Relaxed structures: Yb4Bi3

One point defect at a time was put into Yb4Bi3: Yb-on-Bi antisite; Xe interstitial. The perfect cell has 28 atoms. Its lattice was held, and the atoms relaxed.

Yb4Bi3 (I-43d), relaxed in PBEsol:
{"group": "I-43d", "cell": {"a": 9.375}, "sites": [["Bi", "12a", 0, 0.25, 0.375], ["Yb", "16c", 0.074, 0.074, 0.074]]}

A neutral Yb-on-Bi antisite in Yb4Bi3 (I-43d), 28-atom cell, relaxed in PBEsol:
{"group": "P-4", "cell": {"a": 9.375, "c": 9.375}, "sites": [["Bi", "1c", 0.5, 0.5, 0], ["Bi", "2g", 0, 0.5, 0.2392], ["Bi", "4h", 0.1224, 0.2454, 0.8564], ["Bi", "4h", 0.2455, 0.6379, 0.6229], ["Yb", "1b", 0, 0, 0.5], ["Yb", "4h", 0.0801, 0.184, 0.1781], ["Yb", "4h", 0.0817, 0.3465, 0.5408], ["Yb", "4h", 0.1763, 0.5686, 0.9454], ["Yb", "4h", 0.323, 0.5755, 0.3001]]}

A neutral Yb-on-Bi antisite in Yb4Bi3 (I-43d), 28-atom cell, relaxed in r2SCAN:
{"group": "P-4", "cell": {"a": 9.495, "c": 9.495}, "sites": [["Bi", "1c", 0.5, 0.5, 0], ["Bi", "2g", 0, 0.5, 0.2385], ["Bi", "4h", 0.122, 0.2449, 0.8561], ["Bi", "4h", 0.2453, 0.6389, 0.6217], ["Yb", "1b", 0, 0, 0.5], ["Yb", "4h", 0.0792, 0.1854, 0.1768], ["Yb", "4h", 0.0825, 0.3473, 0.5416], ["Yb", "4h", 0.1767, 0.5674, 0.9434], ["Yb", "4h", 0.3214, 0.5746, 0.2993]]}

A neutral Xe interstitial in Yb4Bi3 (I-43d), 28-atom cell, relaxed in PBEsol:
29
Lattice="9.3751 0 0 0 0 -9.3751 0 9.3751 0" pbc="T T T"
Yb 4.02 5.355 -8.709
Yb 5.291 8.676 -8.588
Bi 4.702 2.355 -8.146
Yb 1.732 1.564 -7.623
Yb 7.703 3.14 -7.65
Bi 8.154 0.032 -7.376
Bi 1.162 4.583 -6.935
Yb 1.913 7.465 -6.6
Yb 7.812 6.439 -6.417
Bi 4.794 7.128 -5.847
Yb 3.902 4.083 -5.386
Yb 5.672 0.759 -5.318
Yb 0.193 9.184 -4.879
Bi 6.85 3.949 -4.805
Bi 2.689 1.222 -4.654
Yb 0.629 3.702 -3.929
Bi 9.341 6.686 -3.467
Xe 8.026 1.347 -3.34
Yb 2.935 7.644 -3.124
Yb 6.233 6.411 -3.012
Bi 3.457 4.674 -2.335
Bi 5.426 9.257 -2.162
Yb 6.259 3.116 -1.572
Yb 2.963 1.674 -1.546
Yb 8.614 8.746 -0.986
Bi 0.118 2.524 -0.739
Yb 0.698 5.474 -0.605
Bi 2.245 8.214 -0.107
Bi 7.022 5.917 -0.012
